Tetragonal TaTiW2Mo2 from first principles

TaTiW2Mo2 was derived from TaW3Mo2 (P4/mmm; itself made from Mo by substitution) by replacing 33.3% of the W by Ti in an ordered pattern.

The DFT code relaxed the cell in r2SCAN, with the DFT code's soft PAW datasets, plane waves to 500 eV, Gaussian smearing of 0.1 eV. A copy was also relaxed with the hybrid HSE06 and PBEsol.

Computing times, on virtual CPUs of a shared AMD EPYC server
Method | k-points | One run
r2SCAN | 7×7×7 | 91 s on 1 CPU
PBEsol | 7×7×7 | 49 s on 1 CPU
HSE06 | 7×7×7 | 66 s on 12 CPUs
One run is the wall time to compute the 12-atom cell from scratch, at fixed geometry with those k-points, plus any analysis of its bands, orbitals and charges, which differs between methods.

HSE06 tends to make a metal's bands too wide and its moments too large, so a GGA is often nearer to measurement. The density of states is a broadened average over interpolated bands, and can be 20% or more from the value at the Fermi level itself.

The crystal is tetragonal (I4/mmm). Its primitive cell in POSCAR format:
TaTiW2Mo2
1.0
-3.1749 3.1749 0
-3.1749 -3.1749 0
3.1749 0 9.5277
Mo Ta Ti W
4 2 2 4
Direct
0.0851 0.5851 0.1703
0.5851 0.0851 0.1703
0.4149 0.9149 0.8297
0.9149 0.4149 0.8297
0 0 0
0.5 0.5 0
0.1657 0.1657 0.3314
0.8343 0.8343 0.6686
0.6682 0.6682 0.3364
0.25 0.75 0.5
0.75 0.25 0.5
0.3318 0.3318 0.6636

Property | Method and value
Formation energy (eV/atom) | r2SCAN gives −0.119, HSE06 gives −0.099, PBEsol gives −0.133
Volume per atom (Å³) | r2SCAN gives 16.01, HSE06 gives 15.88, PBEsol gives 15.71
Bulk modulus (GPa) | r2SCAN gives 247, PBEsol gives 254
Density of states within 0.4 eV of E_F (states/eV per atom) | r2SCAN gives 0.78, HSE06 gives 0.67, PBEsol gives 0.78
Shear modulus (GPa) | r2SCAN gives 74, PBEsol gives 87
Debye temperature from elasticity (K) | r2SCAN gives 310, PBEsol gives 334

It has no band gap in r2SCAN. It has none in HSE06 either.

At 0 K, PBEsol finds no imaginary vibration at the zone centre. Its r2SCAN energy of mixing from TaW3Mo2 and TaTi3Mo2 in the P4/mmm structure is −37 meV/atom.